Relaxed structures: InGaSe2

In InGaSe2, every In atom was replaced by Li, Na or Ag. Each began in the structure of InGaSe2, and the atoms and the lattice relaxed within its symmetry.

NaGaSe2 (Ibam), held on the lattice of InGaSe2, relaxed in PBEsol (GPAW):
{"group": "Ibam", "cell": {"a": 6.47, "b": 7.777, "c": 7.724}, "sites": [["Ga", "4b", 0, 0.5, 0.25], ["Na", "4a", 0, 0, 0.25], ["Se", "8j", 0.1927, 0.3461, 0.5]]}
